Computed properties of BiSb3P4S4 (P1)

BiSb3P4S4 was derived from SbPS (P1) by replacing 25% of the Sb by Bi in an ordered pattern.

Structure relaxed by r2SCAN+D3(BJ) in our DFT code. Also run on that structure: the hybrid HSE06+D3(BJ) (VASP). Relaxed separately: rVV10 (our DFT code).

Computing times, on virtual CPUs of a shared AMD EPYC server
Method | k-points | One run
r2SCAN+D3(BJ) (our DFT code) | 4×4×4 | 2.4 min on 1 CPU
rVV10 (our DFT code) | 4×4×4 | 1.8 min on 1 CPU
LAK (VASP) | 4×4×4 | not given
HSE06+D3(BJ) (VASP) | 3×2×2 | not given
One run is the wall time to compute the 12-atom cell from scratch, at fixed geometry with those k-points, plus any analysis of its bands, orbitals and charges, which differs between methods.

Spin-orbit coupling is left out of the properties listed below, though the crystal holds Bi and Sb. The formation energy's elemental references include orthorhombic P and the S8 molecule.

The crystal is triclinic (P1). Its primitive cell in extended XYZ format, in Å:
12
Lattice="2.3256 5.5322 -0.135 2.3213 -3.3631 -6.2737 -4.3803 2.2663 -6.3699" pbc="T T T"
P 1.331 -0.061 -6.21
P -0.875 5.48 -6.363
P -1.587 2.303 -10.901
P 0.578 5.526 -4.685
S 1.494 -0.249 -2.874
S 1.593 1.986 -9.298
S -1.23 2.045 -4.352
S 3.234 2.079 -4.304
Bi -1.983 -0.941 -12.622
Sb 0.165 2.25 -6.36
Sb -1.429 0.4 -8.02
Sb 0.745 3.775 -1.769

Band gap (eV): r2SCAN+D3(BJ) gives 1.04, HSE06+D3(BJ) gives 1.45, rVV10 gives 0.71
Formation energy (eV/atom): r2SCAN+D3(BJ) gives −0.101, rVV10 gives −0.104
Volume per atom (Å³): r2SCAN+D3(BJ) gives 26.50, rVV10 gives 27.22
Bulk modulus (GPa): rVV10 gives 21
Harmonic-mean electron mass (m_e): r2SCAN+D3(BJ) gives 0.325
Harmonic-mean hole mass (m_e): r2SCAN+D3(BJ) gives 0.40, rVV10 gives 0.37

In r2SCAN+D3(BJ) the gap is indirect; the valence edge is mainly P p and S p.

At 0 K, r2SCAN+D3(BJ) finds no imaginary vibration at the zone centre.